Relaxed structures: Ba2HfZrO6

The amount of V in Ba2HfZrO6 was varied, by putting it in place of one Zr atom in cells of 70 and 40 atoms. In each cell the atoms and the lattice relaxed.

Ba2HfZrO6 (Fm-3m), relaxed in PBE (VASP):
{"group": "Fm-3m", "cell": {"a": 8.421}, "sites": [["Ba", "8c", 0.25, 0.25, 0.25], ["Hf", "4a", 0, 0, 0], ["O", "24e", 0, 0, 0.2488], ["Zr", "4b", 0, 0, 0.5]]}

Ba2HfZrO6 (Fm-3m), relaxed in r2SCAN+rVV10 (VASP):
{"group": "Fm-3m", "cell": {"a": 8.348}, "sites": [["Ba", "8c", 0.25, 0.25, 0.25], ["Hf", "4a", 0, 0, 0], ["O", "24e", 0, 0, 0.2485], ["Zr", "4b", 0, 0, 0.5]]}

Ba2HfZrO6 (Fm-3m), relaxed in PBEsol (CP2K):
{"group": "Fm-3m", "cell": {"a": 8.364}, "sites": [["Ba", "8c", 0.25, 0.25, 0.25], ["Hf", "4a", 0, 0, 0], ["O", "24e", 0, 0, 0.248], ["Zr", "4b", 0, 0, 0.5]]}

V substituting for Zr in Ba2HfZrO6 (Fm-3m), 14.3% V, spin-polarized, relaxed in PBE (VASP) (doubtful: the cell's symmetry or starting geometry may have kept it from a lower structure):
{"group": "P-1", "cell": {"a": 10.266, "b": 10.279, "c": 10.279, "alpha": 99.55, "beta": 99.71, "gamma": 99.52}, "sites": [["Ba", "2i", 0.0341, 0.8947, 0.8156], ["Ba", "2i", 0.1042, 0.6837, 0.4644], ["Ba", "2i", 0.1778, 0.4643, 0.1075], ["Ba", "2i", 0.2446, 0.2462, 0.7448], ["Ba", "2i", 0.3137, 0.0353, 0.3948], ["Ba", "2i", 0.3914, 0.8202, 0.0364], ["Ba", "2i", 0.4642, 0.6058, 0.6778], ["Hf", "1e", 0.5, 0.5, 0], ["Hf", "2i", 0.0711, 0.7877, 0.1452], ["Hf", "2i", 0.2126, 0.355, 0.4293], ["Hf", "2i", 0.3577, 0.929, 0.7143], ["O", "2i", 0.0342, 0.3921, 0.8207], ["O", "2i", 0.0351, 0.895, 0.3251], ["O", "2i", 0.0368, 0.3915, 0.3214], ["O", "2i", 0.1054, 0.1749, 0.465], ["O", "2i", 0.1066, 0.1785, 0.9633], ["O", "2i", 0.1073, 0.6796, 0.967], ["O", "2i", 0.163, 0.9675, 0.598], ["O", "2i", 0.1793, 0.4629, 0.6074], ["O", "2i", 0.1795, 0.9641, 0.1089], ["O", "2i", 0.2457, 0.7533, 0.7468], ["O", "2i", 0.2503, 0.7523, 0.2498], ["O", "2i", 0.2503, 0.2496, 0.2507], ["O", "2i", 0.3168, 0.0355, 0.8885], ["O", "2i", 0.3212, 0.5336, 0.3935], ["O", "2i", 0.3228, 0.538, 0.8934], ["O", "2i", 0.3867, 0.8232, 0.5348], ["O", "2i", 0.3927, 0.3205, 0.5331], ["O", "2i", 0.3938, 0.322, 0.036], ["O", "2i", 0.4574, 0.1071, 0.6759], ["O", "2i", 0.4635, 0.6063, 0.178], ["O", "2i", 0.4689, 0.1054, 0.1786], ["V", "1b", 0, 0, 0.5], ["Zr", "2i", 0.1423, 0.572, 0.7861], ["Zr", "2i", 0.285, 0.1431, 0.0709], ["Zr", "2i", 0.4281, 0.7138, 0.3577]]}

V substituting for Zr in Ba2HfZrO6 (Fm-3m), 25% V, spin-polarized, relaxed in PBE (VASP):
{"group": "P4mm", "cell": {"a": 8.367, "c": 8.378}, "sites": [["Ba", "4d", 0.2514, 0.2514, 0.2524], ["Ba", "4d", 0.2524, 0.2524, 0.7424], ["Hf", "1a", 0, 0, 0.9988], ["Hf", "1b", 0.5, 0.5, 0.9858], ["Hf", "2c", 0, 0.5, 0.5001], ["O", "1a", 0, 0, 0.2495], ["O", "1a", 0, 0, 0.7506], ["O", "1b", 0.5, 0.5, 0.2747], ["O", "1b", 0.5, 0.5, 0.7461], ["O", "2c", 0, 0.5, 0.2533], ["O", "2c", 0, 0.5, 0.7498], ["O", "4e", 0, 0.2496, 0.001], ["O", "4e", 0, 0.2515, 0.5011], ["O", "4f", 0.2535, 0.5, 0.0075], ["O", "4f", 0.2555, 0.5, 0.5027], ["V", "1b", 0.5, 0.5, 0.4873], ["Zr", "1a", 0, 0, 0.4996], ["Zr", "2c", 0, 0.5, 0.0006]]}

V substituting for Zr in Ba2HfZrO6 (Fm-3m), 25% V, spin-polarized, relaxed in r2SCAN+rVV10 (VASP):
{"group": "P4mm", "cell": {"a": 8.296, "c": 8.291}, "sites": [["Ba", "4d", 0.2518, 0.2518, 0.2532], ["Ba", "4d", 0.2523, 0.2523, 0.7439], ["Hf", "1a", 0, 0, 0.9993], ["Hf", "1b", 0.5, 0.5, 0.988], ["Hf", "2c", 0, 0.5, 0.5005], ["O", "1a", 0, 0, 0.2491], ["O", "1a", 0, 0, 0.7508], ["O", "1b", 0.5, 0.5, 0.2721], ["O", "1b", 0.5, 0.5, 0.7443], ["O", "2c", 0, 0.5, 0.2533], ["O", "2c", 0, 0.5, 0.7493], ["O", "4e", 0, 0.2493, 0.0005], ["O", "4e", 0, 0.2519, 0.5008], ["O", "4f", 0.2537, 0.5, 0.0062], ["O", "4f", 0.2557, 0.5, 0.5023], ["V", "1b", 0.5, 0.5, 0.4898], ["Zr", "1a", 0, 0, 0.4997], ["Zr", "2c", 0, 0.5, 0.0009]]}

V substituting for Zr in Ba2HfZrO6 (Fm-3m), 25% V, spin-polarized, relaxed in PBEsol (CP2K):
{"group": "P4mm", "cell": {"a": 8.308, "c": 8.317}, "sites": [["Ba", "4d", 0.2516, 0.2516, 0.2532], ["Ba", "4d", 0.2522, 0.2522, 0.744], ["Hf", "1a", 0, 0, 0.9993], ["Hf", "1b", 0.5, 0.5, 0.9854], ["Hf", "2c", 0, 0.5, 0.5004], ["O", "1a", 0, 0, 0.2488], ["O", "1a", 0, 0, 0.7513], ["O", "1b", 0.5, 0.5, 0.2735], ["O", "1b", 0.5, 0.5, 0.7462], ["O", "2c", 0, 0.5, 0.254], ["O", "2c", 0, 0.5, 0.749], ["O", "4e", 0, 0.2487, 0.0005], ["O", "4e", 0, 0.2525, 0.5007], ["O", "4f", 0.2542, 0.5, 0.0066], ["O", "4f", 0.2553, 0.5, 0.5022], ["V", "1b", 0.5, 0.5, 0.4875], ["Zr", "1a", 0, 0, 0.4999], ["Zr", "2c", 0, 0.5, 0.0008]]}
